Monoclinic La2Fe2P2N from first principles

The starting structure is a calculated one, made by putting other elements into a structure from the Materials Project or the Crystallography Open Database and relaxing it with the learned potential PET-OMat.

How was it computed?
The geometry is from r2SCAN (our DFT code, 500 eV cutoff) under symmetry constraints. Single-point runs followed with the hybrid HSE06 (our DFT code). Values from PBEsol (our DFT code) and the machine-learned potential PET-OMat-S follow a separate relaxation.

Computing times, on virtual CPUs of a shared AMD EPYC server
Method | k-points | One run
r2SCAN (our DFT code) | 10×10×6 | 98 s on 1 CPU
r2SCAN (VASP) | 10×10×6 | not given
PBEsol (our DFT code) | 10×10×6 | 68 s on 1 CPU
r2SCAN+rVV10 (our DFT code) | 10×10×6 | 68 s on 1 CPU
rMS-RPBEl (VASP) | 10×10×6 | not given
HSE06 (our DFT code) | 10×10×6 | 61 s on 8 CPUs
PET-OMat-S | n/a | under 1 s on 1 CPU
PBEsol+DMFT (w2dynamics) | 10×10×10 | not given
One run is the wall time to compute the 7-atom cell from scratch, at fixed geometry with those k-points, plus any analysis of its bands, orbitals and charges, which differs between methods. DMFT's k-points and times are for primitive cells, which can have fewer atoms, and one run covers its bands and all the iterations of its loop.

The properties listed below are for a state with no moment on Fe. The formation energy's elemental references include orthorhombic P. HSE06 tends to make a metal's bands too wide and its moments too large, so a GGA is often nearer to measurement. The density of states is a broadened average over interpolated bands, and can be 20% or more from the value at the Fermi level itself.

Where are the atoms?
data_La2Fe2P2N
_symmetry_space_group_name_H-M 'C2/m'
_symmetry_Int_Tables_number 12
_cell_length_a 10.876
_cell_length_b 3.784
_cell_length_c 6.846
_cell_angle_alpha 90
_cell_angle_beta 124.49
_cell_angle_gamma 90
loop_
_atom_site_label
_atom_site_fract_x
_atom_site_fract_y
_atom_site_fract_z
N1 0 0 0
P1 0.195 0 0.7496
Fe1 0.189 0 0.0684
La1 0.5566 0 0.3033

What is known of its stability?
At 0 K, PBEsol finds no imaginary vibration at the zone centre.

What does the calculation predict?
Property | r2SCAN | HSE06 | PBEsol | PET-OMat-S
Formation energy (eV/atom) | −1.015 | n/a | −1.167 | −1.082
Volume per atom (Å³) | 16.59 | n/a | 16.05 | 16.68
Bulk modulus (GPa) | n/a | n/a | 132 | 115
Density of states at E_F (states/eV per atom) | 0.68 | 0.47 | 0.71 | n/a
Shear modulus (GPa) | n/a | n/a | 73 | 65
Debye temperature from elasticity (K) | n/a | n/a | 429 | 405

It has no band gap in r2SCAN. It has none in HSE06 either. Dynamical mean-field theory (PBEsol+DMFT in w2dynamics; U = 7.2 eV and J = 0.82 eV on Fe d; a static U of 6 eV on N p and 2 eV on P p; no 4f states) describes the paramagnet at 600 K. Such results depend on U and J, and some true Mott insulators stay metals. The paramagnet is a Fermi liquid. It has a mass enhancement of 1.4 and no large unscreened d moment.